Relaxed structures: Fe2Ni3Cu

Biaxial strain was applied to Fe2Ni3Cu in the (110) plane. Positive strain is tensile. The atoms and the rest of the lattice relaxed, so that the only stress is the imposed one.

Fe2Ni3Cu (P4/mmm), -1.5% biaxial strain in the (110) plane, spin-polarized, relaxed in PBEsol (VASP):
{"group": "Cmmm", "cell": {"a": 3.456, "b": 3.576, "c": 10.345}, "sites": [["Cu", "2d", 0, 0, 0.5], ["Fe", "4k", 0, 0, 0.1672], ["Ni", "2b", 0, 0.5, 0], ["Ni", "4l", 0, 0.5, 0.3312]]}

Fe2Ni3Cu (P4/mmm), -0.75% biaxial strain in the (110) plane, spin-polarized, relaxed in PBEsol (VASP):
{"group": "Cmmm", "cell": {"a": 3.483, "b": 3.543, "c": 10.423}, "sites": [["Cu", "2d", 0, 0, 0.5], ["Fe", "4k", 0, 0, 0.1671], ["Ni", "2b", 0, 0.5, 0], ["Ni", "4l", 0, 0.5, 0.331]]}

Fe2Ni3Cu (P4/mmm), +0.75% biaxial strain in the (110) plane, spin-polarized, relaxed in PBEsol (VASP):
{"group": "Cmmm", "cell": {"a": 3.475, "b": 3.535, "c": 10.581}, "sites": [["Cu", "2d", 0, 0, 0.5], ["Fe", "4k", 0, 0, 0.1667], ["Ni", "2b", 0, 0.5, 0], ["Ni", "4l", 0, 0.5, 0.3305]]}

Fe2Ni3Cu (P4/mmm), +1.5% biaxial strain in the (110) plane, spin-polarized, relaxed in PBEsol (VASP):
{"group": "Cmmm", "cell": {"a": 3.439, "b": 3.562, "c": 10.66}, "sites": [["Cu", "2d", 0, 0, 0.5], ["Fe", "4k", 0, 0, 0.1665], ["Ni", "2b", 0, 0.5, 0], ["Ni", "4l", 0, 0.5, 0.3303]]}

Fe2Ni3Cu (P4/mmm), +1.5% biaxial strain in the (110) plane, other dimensions held, spin-polarized, relaxed in PBEsol (VASP):
{"group": "Cmmm", "cell": {"a": 3.509, "b": 3.562, "c": 10.66}, "sites": [["Cu", "2d", 0, 0, 0.5], ["Fe", "4k", 0, 0, 0.1666], ["Ni", "2b", 0, 0.5, 0], ["Ni", "4l", 0, 0.5, 0.3301]]}
